Relaxed structures: InGaS2

In InGaS2, every S atom was replaced by O or Te. Each began in the structure of InGaS2, and the atoms and the lattice relaxed within its symmetry.

InGaS2 (P3m1), relaxed in r2SCAN+D3(BJ) (our DFT code):
{"group": "P3m1", "cell": {"a": 3.716, "c": 15.969}, "sites": [["Ga", "1a", 0, 0, 0.5889], ["Ga", "1b", "1/3", "2/3", 0.911], ["In", "1a", 0, 0, 0.4251], ["In", "1b", "1/3", "2/3", 0.0749], ["S", "1b", "1/3", "2/3", 0.3466], ["S", "1b", "1/3", "2/3", 0.6523], ["S", "1c", "2/3", "1/3", 0.1535], ["S", "1c", "2/3", "1/3", 0.8477]]}

InGaS2 (P3m1), relaxed in rVV10 (our DFT code):
{"group": "P3m1", "cell": {"a": 3.793, "c": 15.882}, "sites": [["Ga", "1a", 0, 0, 0.5904], ["Ga", "1b", "1/3", "2/3", 0.9095], ["In", "1a", 0, 0, 0.4227], ["In", "1b", "1/3", "2/3", 0.0772], ["S", "1b", "1/3", "2/3", 0.343], ["S", "1b", "1/3", "2/3", 0.6553], ["S", "1c", "2/3", "1/3", 0.157], ["S", "1c", "2/3", "1/3", 0.8447]]}

InGaS2 (P3m1), relaxed in LDA (VASP):
{"group": "P3m1", "cell": {"a": 3.671, "c": 15.511}, "sites": [["Ga", "1a", 0, 0, 0.5903], ["Ga", "1b", "1/3", "2/3", 0.9097], ["In", "1a", 0, 0, 0.4238], ["In", "1b", "1/3", "2/3", 0.0761], ["S", "1b", "1/3", "2/3", 0.3423], ["S", "1b", "1/3", "2/3", 0.6562], ["S", "1c", "2/3", "1/3", 0.1577], ["S", "1c", "2/3", "1/3", 0.8438]]}

InGaS2 (P3m1), relaxed in HSE06+D3(BJ) (our DFT code):
{"group": "P3m1", "cell": {"a": 3.69, "c": 15.585}, "sites": [["Ga", "1a", 0, 0, 0.5901], ["Ga", "1b", "1/3", "2/3", 0.9099], ["In", "1a", 0, 0, 0.4228], ["In", "1b", "1/3", "2/3", 0.0772], ["S", "1b", "1/3", "2/3", 0.3428], ["S", "1b", "1/3", "2/3", 0.6549], ["S", "1c", "2/3", "1/3", 0.1573], ["S", "1c", "2/3", "1/3", 0.8451]]}

InGaO2 (P3m1), relaxed in r2SCAN+D3(BJ) (our DFT code):
{"group": "P3m1", "cell": {"a": 3.256, "c": 12.706}, "sites": [["Ga", "1a", 0, 0, 0.6148], ["Ga", "1b", "1/3", "2/3", 0.8842], ["In", "1a", 0, 0, 0.4064], ["In", "1b", "1/3", "2/3", 0.0927], ["O", "1b", "1/3", "2/3", 0.339], ["O", "1b", "1/3", "2/3", 0.6639], ["O", "1c", "2/3", "1/3", 0.161], ["O", "1c", "2/3", "1/3", 0.8379]]}

InGaO2 (P3m1), relaxed in rVV10 (our DFT code):
{"group": "P3m1", "cell": {"a": 3.351, "c": 12.61}, "sites": [["Ga", "1a", 0, 0, 0.6171], ["Ga", "1b", "1/3", "2/3", 0.8808], ["In", "1a", 0, 0, 0.4032], ["In", "1b", "1/3", "2/3", 0.0952], ["O", "1b", "1/3", "2/3", 0.3362], ["O", "1b", "1/3", "2/3", 0.6675], ["O", "1c", "2/3", "1/3", 0.1634], ["O", "1c", "2/3", "1/3", 0.8367]]}

InGaO2 (P3m1), relaxed in HSE06+D3(BJ) (our DFT code):
{"group": "P3m1", "cell": {"a": 3.238, "c": 12.723}, "sites": [["Ga", "1a", 0, 0, 0.6136], ["Ga", "1b", "1/3", "2/3", 0.8856], ["In", "1a", 0, 0, 0.4062], ["In", "1b", "1/3", "2/3", 0.093], ["O", "1b", "1/3", "2/3", 0.3397], ["O", "1b", "1/3", "2/3", 0.6623], ["O", "1c", "2/3", "1/3", 0.1604], ["O", "1c", "2/3", "1/3", 0.8392]]}

InGaTe2 (P3m1), relaxed in r2SCAN+D3(BJ) (our DFT code):
{"group": "P3m1", "cell": {"a": 4.188, "c": 17.421}, "sites": [["Ga", "1a", 0, 0, 0.5811], ["Ga", "1b", "1/3", "2/3", 0.919], ["In", "1a", 0, 0, 0.4314], ["In", "1b", "1/3", "2/3", 0.0686], ["Te", "1b", "1/3", "2/3", 0.3488], ["Te", "1b", "1/3", "2/3", 0.6505], ["Te", "1c", "2/3", "1/3", 0.1512], ["Te", "1c", "2/3", "1/3", 0.8494]]}

InGaTe2 (P3m1), relaxed in rVV10 (our DFT code):
{"group": "P3m1", "cell": {"a": 4.291, "c": 17.189}, "sites": [["Ga", "1a", 0, 0, 0.5836], ["Ga", "1b", "1/3", "2/3", 0.9164], ["In", "1a", 0, 0, 0.4287], ["In", "1b", "1/3", "2/3", 0.0713], ["Te", "1b", "1/3", "2/3", 0.3442], ["Te", "1b", "1/3", "2/3", 0.655], ["Te", "1c", "2/3", "1/3", 0.1561], ["Te", "1c", "2/3", "1/3", 0.8447]]}

InGaTe2 (P3m1), relaxed in LDA (VASP):
{"group": "P3m1", "cell": {"a": 4.148, "c": 16.703}, "sites": [["Ga", "1a", 0, 0, 0.5836], ["Ga", "1b", "1/3", "2/3", 0.9164], ["In", "1a", 0, 0, 0.4295], ["In", "1b", "1/3", "2/3", 0.0706], ["Te", "1b", "1/3", "2/3", 0.3434], ["Te", "1b", "1/3", "2/3", 0.6559], ["Te", "1c", "2/3", "1/3", 0.1569], ["Te", "1c", "2/3", "1/3", 0.8437]]}

InGaTe2 (P3m1), relaxed in HSE06+D3(BJ) (our DFT code):
{"group": "P3m1", "cell": {"a": 4.138, "c": 16.772}, "sites": [["Ga", "1a", 0, 0, 0.5831], ["Ga", "1b", "1/3", "2/3", 0.9169], ["In", "1a", 0, 0, 0.4287], ["In", "1b", "1/3", "2/3", 0.0713], ["Te", "1b", "1/3", "2/3", 0.3429], ["Te", "1b", "1/3", "2/3", 0.6553], ["Te", "1c", "2/3", "1/3", 0.1573], ["Te", "1c", "2/3", "1/3", 0.8444]]}
